Computed properties of TiNb3CN3 (R3m)

The starting structure is that of NbN (Fm-3m), with 1/4 of the Nb replaced by Ti and 1/4 of the N replaced by C in one ordered arrangement.

How was it computed?
Structure relaxed by PBEsol in the program VASP. Relaxed separately: the machine-learned potential SevenNet-0.

Computing times, on virtual CPUs of a shared AMD EPYC server
Method | k-points | One run
PBEsol (VASP) | 13×13×13 | 5.9 min on 1 CPU
r2SCAN (VASP) | 13×13×13 | 2.4 min on 6 CPUs
mTASK (VASP) | 13×13×13 | 10 min on 6 CPUs
SevenNet-0 | n/a | under 1 s on 1 CPU
One run is the wall time to compute the 8-atom cell from scratch, at fixed geometry with those k-points, plus any analysis of its bands, orbitals and charges, which differs between methods.

The formation energy's elemental references include diamond-cubic C. The density of states is a broadened average over interpolated bands, and can be 20% or more from the value at the Fermi level itself.

What does the calculation predict?
Formation energy (eV/atom): PBEsol gives −1.267, SevenNet-0 gives −1.043
Volume per atom (Å³): PBEsol gives 10.37, SevenNet-0 gives 10.87
Bulk modulus (GPa): PBEsol gives 308, SevenNet-0 gives 284
Density of states at E_F (states/eV per atom): PBEsol gives 0.39
Shear modulus (GPa): PBEsol gives 173, SevenNet-0 gives 87
Debye temperature from elasticity (K): PBEsol gives 724, SevenNet-0 gives 524
Highest phonon at Γ (cm⁻¹): PBEsol gives 699, SevenNet-0 gives 544

It has no band gap in PBEsol, and the states at the Fermi level are mainly Nb d and Ti d.

What is known of its stability?
At 0 K, PBEsol finds no imaginary vibration at the zone centre, though SevenNet-0 finds it unstable, with imaginary vibration in a supercell of 32 atoms (down to 98i cm⁻¹).

Where are the atoms?
data_TiNb3CN3
_symmetry_space_group_name_H-M 'R3m'
_symmetry_Int_Tables_number 160
_cell_length_a 3.083
_cell_length_b 3.083
_cell_length_c 30.224
_cell_angle_alpha 90
_cell_angle_beta 90
_cell_angle_gamma 120
loop_
_atom_site_label
_atom_site_fract_x
_atom_site_fract_y
_atom_site_fract_z
C1 0 0 0.2492
N1 0 0 0.0015
N2 0 0 0.4971
N3 0 0 0.7533
Ti1 0 0 0.1227
Nb1 0 0 0.6228
Nb2 0 0 0.8752
Nb3 0 0 0.3782